Crystal record: CaCoNiGe2 (P42/mmc)

CaCoNiGe2 was built from CaCoNiSi2 (I-4m2) by rearranging the Co and Ni atoms into a pattern of space group P42/mmc, then replacing Si by Ge.

Structure relaxed by r2SCAN in the program VASP. Also run on that structure: the hybrid HSE06 (our DFT code). Relaxed separately: PBEsol (VASP) and the machine-learned potential MACE-MPA-0.

Computing times, on virtual CPUs of a shared AMD EPYC server
Method | k-points | One run
r2SCAN (VASP) | 9×9×3 | not given
PBEsol (VASP) | 9×9×3 | not given
v2-sregTM (VASP) | 9×9×3 | not given
r2SCAN (our DFT code) | 9×9×3 | 61 s on 1 CPU
HSE06 (our DFT code) | 9×9×3 | 2.7 min on 16 CPUs
HSE12 (our DFT code) | 9×9×3 | 2.2 min on 16 CPUs
MACE-MPA-0 | n/a | under 1 s on 1 CPU
One run is the wall time to compute the 10-atom cell from scratch, at fixed geometry with those k-points, plus any analysis of its bands, orbitals and charges, which differs between methods.

r2SCAN tends to overstate a metal's moments. Optical values are for the mean permittivity over polarisations, from direct transitions, broadened by 0.1 eV or more, and lack excitons, local fields and phonons. They have a k-mesh of their own (12×12×4), which can leave them a few per cent off. Free electrons have Gaussian fillings of 0.2 eV here, and an assumed damping of 0.1 eV. In tests on known metals, the reflectance of orange or red light was typically 5 points off, but up to 30 in coloured ones such as copper and gold. In tests on known crystals, the index and extinction at 193 nm were typically 0.1 off, and at times 0.6. HSE06 tends to make a metal's bands too wide and its moments too large, so a GGA is often nearer to measurement. The density of states is a broadened average over interpolated bands, and can be 20% or more from the value at the Fermi level itself. The spins were started parallel, and another order may lie lower.

Property | Method and value
Formation energy (eV/atom) | r2SCAN gives −0.507, PBEsol gives −0.540, MACE-MPA-0 gives −0.500
Spin moment per atom (μB) | r2SCAN gives 0.22, HSE06 gives 0.32, PBEsol gives 0.13
Volume per atom (Å³) | r2SCAN gives 16.33, PBEsol gives 15.88, MACE-MPA-0 gives 16.50
Reflectance at 589 nm (%) | r2SCAN gives 44.4, PBEsol gives 45.5
Refractive index at 589 nm | r2SCAN gives 2.15, PBEsol gives 2.59
Extinction coefficient at 193 nm | r2SCAN gives 1.86, PBEsol gives 1.89
Bulk modulus (GPa) | MACE-MPA-0 gives 91
Density of states at E_F (states/eV per atom) | r2SCAN gives 0.43, HSE06 gives 0.38, PBEsol gives 0.68

It has no band gap in r2SCAN. It has none in HSE06 or HSE12 either.

At 0 K, PBEsol in our DFT code finds no imaginary vibration at the zone centre.

The crystal is tetragonal, P42/mmc (No. 131), with a = 4.026 Å, c = 10.075 Å. Its sites are Ge 4i (1/2, 0, 0.1324); Ca 2c (0, 1/2, 0); Co 2e (0, 0, 1/4); Ni 2f (1/2, 1/2, 1/4).